Relaxed structures: TaV2SnS8

In TaV2SnS8, a fraction x of the V atoms was replaced by Ti. Every composition used one cell of 12 atoms with 2 of these sites, and the atoms and the lattice relaxed.

TaV2SnS8 (P2/m), spin-polarized, relaxed in rev-vdW-DF2 (VASP):
{"group": "P2/m", "cell": {"a": 6.031, "b": 3.394, "c": 11.409, "beta": 90.6}, "sites": [["S", "2m", 0.3061, 0, 0.1296], ["S", "2m", 0.3392, 0, 0.6233], ["S", "2n", 0.1475, 0.5, 0.8752], ["S", "2n", 0.171, 0.5, 0.3725], ["Sn", "1e", 0.5, 0.5, 0], ["Ta", "1c", 0, 0, 0.5], ["V", "1a", 0, 0, 0], ["V", "1h", 0.5, 0.5, 0.5]]}

TaV2SnS8 (P2/m), spin-polarized, relaxed in BEEF-vdW (VASP):
{"group": "P2/m", "cell": {"a": 6.104, "b": 3.445, "c": 12.441, "beta": 90.49}, "sites": [["S", "2m", 0.3092, 0, 0.1184], ["S", "2m", 0.3365, 0, 0.6121], ["S", "2n", 0.1481, 0.5, 0.8862], ["S", "2n", 0.1677, 0.5, 0.3839], ["Sn", "1e", 0.5, 0.5, 0], ["Ta", "1c", 0, 0, 0.5], ["V", "1a", 0, 0, 0], ["V", "1h", 0.5, 0.5, 0.5]]}

TaV2SnS8 (P2/m), spin-polarized, relaxed in LDA (GPAW) (doubtful):
{"group": "P2/m", "cell": {"a": 5.902, "b": 3.313, "c": 11.05, "beta": 90.58}, "sites": [["S", "2m", 0.3054, 0, 0.1333], ["S", "2m", 0.3416, 0, 0.6271], ["S", "2n", 0.1474, 0.5, 0.8715], ["S", "2n", 0.174, 0.5, 0.3684], ["Sn", "1e", 0.5, 0.5, 0], ["Ta", "1c", 0, 0, 0.5], ["V", "1a", 0, 0, 0], ["V", "1h", 0.5, 0.5, 0.5]]}

TaTiVSnS8 (P2/m), spin-polarized, relaxed in rev-vdW-DF2 (VASP):
{"group": "P2/m", "cell": {"a": 6.03, "b": 3.439, "c": 11.49, "beta": 90.05}, "sites": [["S", "2m", 0.3181, 0, 0.8691], ["S", "2m", 0.3372, 0, 0.3786], ["S", "2n", 0.1511, 0.5, 0.1273], ["S", "2n", 0.1722, 0.5, 0.6258], ["Sn", "1e", 0.5, 0.5, 0], ["Ta", "1c", 0, 0, 0.5], ["Ti", "1a", 0, 0, 0], ["V", "1h", 0.5, 0.5, 0.5]]}

TaTiVSnS8 (P2/m), spin-polarized, relaxed in BEEF-vdW (VASP):
{"group": "P2/m", "cell": {"a": 6.107, "b": 3.489, "c": 12.51, "beta": 90.23}, "sites": [["S", "2m", 0.3204, 0, 0.8807], ["S", "2m", 0.334, 0, 0.3894], ["S", "2n", 0.1512, 0.5, 0.1158], ["S", "2n", 0.1692, 0.5, 0.6147], ["Sn", "1e", 0.5, 0.5, 0], ["Ta", "1c", 0, 0, 0.5], ["Ti", "1a", 0, 0, 0], ["V", "1h", 0.5, 0.5, 0.5]]}

TaTiVSnS8 (P2/m), spin-polarized, relaxed in LDA (GPAW):
{"group": "P2/m", "cell": {"a": 5.897, "b": 3.365, "c": 11.12, "beta": 90.21}, "sites": [["S", "2m", 0.317, 0, 0.8653], ["S", "2m", 0.3394, 0, 0.3748], ["S", "2n", 0.1517, 0.5, 0.1314], ["S", "2n", 0.1754, 0.5, 0.6299], ["Sn", "1e", 0.5, 0.5, 0], ["Ta", "1c", 0, 0, 0.5], ["Ti", "1a", 0, 0, 0], ["V", "1h", 0.5, 0.5, 0.5]]}

TaTi2SnS8 (P2/m), relaxed in rev-vdW-DF2 (VASP):
{"group": "P2/m", "cell": {"a": 6.058, "b": 3.454, "c": 11.523, "beta": 90.14}, "sites": [["S", "2m", 0.3171, 0, 0.87], ["S", "2m", 0.3331, 0, 0.3762], ["S", "2n", 0.1517, 0.5, 0.1264], ["S", "2n", 0.1688, 0.5, 0.6266], ["Sn", "1e", 0.5, 0.5, 0], ["Ta", "1c", 0, 0, 0.5], ["Ti", "1a", 0, 0, 0], ["Ti", "1h", 0.5, 0.5, 0.5]]}

TaTi2SnS8 (P2/m), relaxed in BEEF-vdW (VASP):
{"group": "P2/m", "cell": {"a": 6.117, "b": 3.493, "c": 12.519, "beta": 90.23}, "sites": [["S", "2m", 0.319, 0, 0.8809], ["S", "2m", 0.3322, 0, 0.3869], ["S", "2n", 0.152, 0.5, 0.1156], ["S", "2n", 0.1682, 0.5, 0.6159], ["Sn", "1e", 0.5, 0.5, 0], ["Ta", "1c", 0, 0, 0.5], ["Ti", "1a", 0, 0, 0], ["Ti", "1h", 0.5, 0.5, 0.5]]}
